Monoclinic SnPtSSe3 from first principles

The starting structure is that of SnSe2 (P-3m1), with 1/2 of the Sn replaced by Pt and 1/4 of the Se replaced by S in one ordered arrangement.

Method
Structure relaxed by rev-vdW-DF2 in the program VASP. Also run on that structure: the hybrid HSE06@PBE (GPAW) and GLLB-SC (GPAW).

Computing times, on virtual CPUs of a shared server
Method | k-points | One run
rev-vdW-DF2 (VASP) | 7×4×7 | not given
GLLB-SC (GPAW) | 7×4×7 | 4.3 min on 6 CPUs
HSE06@PBE (GPAW) | 4×3×4 | 17 min on 8 CPUs
One run is the wall time to compute the 12-atom cell from scratch, at fixed geometry with those k-points, plus any analysis of its bands, orbitals and charges, which differs between methods.

The HSE06@PBE k-mesh misses a band edge, which was reached by a step of 0.16 eV along the rev-vdW-DF2 bands. Spin-orbit coupling is left out of the properties listed below, though the crystal holds Pt. The formation energy's elemental references include the S8 molecule. In rev-vdW-DF2, the conduction edge lies off the points of symmetry and was only roughly located, which at times puts the electron mass 10% or more off.

Structure
{"space_group": "C2/m (No. 12)", "abc_angstrom": [23.156, 3.767, 6.518], "angles": [90, 105.77, 90], "sites": [["S", "4i", 0.4346, 0, 0.0704], ["Se", "4i", 0.3161, 0, 0.6634], ["Se", "4i", 0.8107, 0, 0.1238], ["Se", "4i", 0.0517, 0, 0.3674], ["Sn", "4i", 0.381, 0, 0.3718], ["Pt", "4i", 0.1221, 0, 0.1234]]}

Properties
Property | Method and value
Band gap (eV) | rev-vdW-DF2 gives 0.30, HSE06@PBE gives 0.76, GLLB-SC gives 0.58
Formation energy (eV/atom) | rev-vdW-DF2 gives −0.395
Volume per atom (Å³) | rev-vdW-DF2 gives 22.80
Harmonic-mean electron mass (m_e) | rev-vdW-DF2 gives 0.635
Harmonic-mean hole mass (m_e) | rev-vdW-DF2 gives 0.30, GLLB-SC gives 0.34

In rev-vdW-DF2 the gap is indirect; the valence edge is mainly Se p and S p; the conduction edge is mainly Pt d and Se p.

Stability
At 0 K, local-orbital rev-vdW-DF2 in the program CP2K finds no imaginary vibration at the zone centre.